Computed properties of Ba4Sr3MgGe4 (Pm)

Ba4Sr3MgGe4 was built from BaSrSi (Pnma) by replacing 25% of the Sr by Mg in an ordered pattern, then replacing Si by Ge.

Method
Structure relaxed by HSE06 in the program VASP. Relaxed separately: r2SCAN (VASP) and the machine-learned potential PET-OMat-S.

Computing times, on virtual CPUs of a shared Intel Xeon server
Method | k-points | One run
HSE06 (VASP) | 2×3×2 | 7.9 min on 16 CPUs
r2SCAN (VASP) | 3×5×3 | 4.9 min on 4 CPUs
MGGAC (VASP) | 3×5×3 | 9.2 min on 2 CPUs
r2SCAN0 (VASP) | 2×3×2 | 5 min on 16 CPUs
G0W0@r2SCAN (VASP) | 2×3×2 | 30 min on 16 CPUs
evGW0@r2SCAN (VASP) | 1×2×1 | 7.1 min on 6 CPUs
PET-OMat-S | n/a | under 1 s on 1 CPU
One run is the wall time to compute the 12-atom cell from scratch, at fixed geometry with those k-points, plus any analysis of its bands, orbitals and charges, which differs between methods. Semilocal runs correct the energies, forces and stresses of HSE06 (VASP) for a coarse k-mesh, and a single run's time leaves them out.

The HSE06 k-mesh is coarse, which can put its gap about 0.05 eV off.

Structure
The crystal is monoclinic (Pm). Its primitive cell in extended XYZ format, in Å:
12
Lattice="8.5133 0 0.125 0 5.1253 0 0.1419 0 9.5523" pbc="T T T"
Ge 6.584 1.281 3.719
Ge 2.085 3.844 5.857
Ge 6.363 3.844 8.794
Ge 2.475 1.281 1.031
Mg 5.363 1.281 0.638
Sr 3.205 3.844 8.902
Sr 7.345 3.844 5.655
Sr 1.37 1.281 4.045
Ba 4.45 1.281 6.518
Ba 4.229 3.844 2.958
Ba 8.172 3.844 1.869
Ba 0.29 1.281 8.076

Stability
At 0 K, PET-OMat-S finds no imaginary vibration in a supercell of 48 atoms.

Properties
Property | Method and value
Band gap (eV) | HSE06 gives 0.48, r2SCAN gives 0.32
Formation energy (eV/atom) | HSE06 gives −0.565, r2SCAN gives −0.628, PET-OMat-S gives −0.503
Volume per atom (Å³) | HSE06 gives 34.73, r2SCAN gives 34.49, PET-OMat-S gives 35.11
Bulk modulus (GPa) | PET-OMat-S gives 25
Harmonic-mean electron mass (m_e) | r2SCAN gives 0.213

In HSE06 the valence edge is mainly Ge p. The self-consistent evGW0@r2SCAN in the program VASP gives a band gap of 0.24 eV. r2SCAN0 typically makes a semiconductor's gap 0.7 eV too wide. The hybrid r2SCAN0 in the program VASP disagrees on the band gap, giving 1.25 eV. WC in the program GPAW disagrees on the band gap, giving 0.04 eV. mBJ in the program VASP has no result, as it failed a test of convergence.